Mo5Ag (C2/m)

The starting structure is that of Mo (Im-3m), with 1/6 of the Mo replaced by Ag in one ordered arrangement.

Our DFT code relaxed the cell in r2SCAN, with our DFT code's soft PAW datasets, plane waves to 500 eV, Gaussian smearing of 0.1 eV. That geometry also served for the hybrid HSE06 (our DFT code). A copy was also relaxed with PBEsol (our DFT code) and the machine-learned potential PET-MAD-S 1.6.

Computing times, on virtual CPUs of a shared AMD EPYC server
Method | k-points | One run
r2SCAN (our DFT code) | 10×10×9 | 1.7 min on 1 CPU
r2SCAN (VASP) | 10×10×9 | not given
PBEsol (our DFT code) | 10×10×9 | 58 s on 1 CPU
r2SCAN+SOC (our DFT code) | 10×10×9 | 69 s on 4 CPUs
HSE06 (our DFT code) | 10×10×9 | 68 s on 12 CPUs
HISS (our DFT code) | 10×10×9 | 49 s on 12 CPUs
PET-MAD-S 1.6 | n/a | under 1 s on 1 CPU
One run is the wall time to compute the 6-atom cell from scratch, at fixed geometry with those k-points, plus any analysis of its bands, orbitals and charges, which differs between methods.

HSE06 tends to make a metal's bands too wide and its moments too large, so a GGA is often nearer to measurement. The density of states is a broadened average over interpolated bands, and can be 20% or more from the value at the Fermi level itself.

The crystal is monoclinic (C2/m). Its primitive cell in POSCAR format:
Mo5Ag
1.0
4.7326 -2.2423 -0.0237
4.7326 2.2423 -0.0237
-3.1772 0 4.5006
Mo Ag
5 1
Direct
0.6793 0.6793 0.0075
0.3438 0.3438 0.5266
0.3207 0.3207 0.9925
0.6562 0.6562 0.4734
0 0 0.5
0 0 0

At 0 K, PBEsol finds no imaginary vibration at the zone centre. In r2SCAN it is unstable against its elements.

Property | r2SCAN | HSE06 | PBEsol | PET-MAD-S 1.6
Formation energy (eV/atom) | 0.314 | n/a | 0.288 | 0.302
Volume per atom (Å³) | 15.86 | n/a | 15.54 | 15.93
Bulk modulus (GPa) | n/a | n/a | 250 | 203
Density of states at E_F (states/eV per atom) | 0.58 | 0.44 | 0.65 | n/a
Shear modulus (GPa) | n/a | n/a | 95 | 98
Debye temperature from elasticity (K) | n/a | n/a | 403 | 409
Highest phonon at Γ (cm⁻¹) | n/a | n/a | 270 | 261

It has no band gap in r2SCAN, and the states at the Fermi level are mainly Mo d. It has none in HSE06 or HISS either.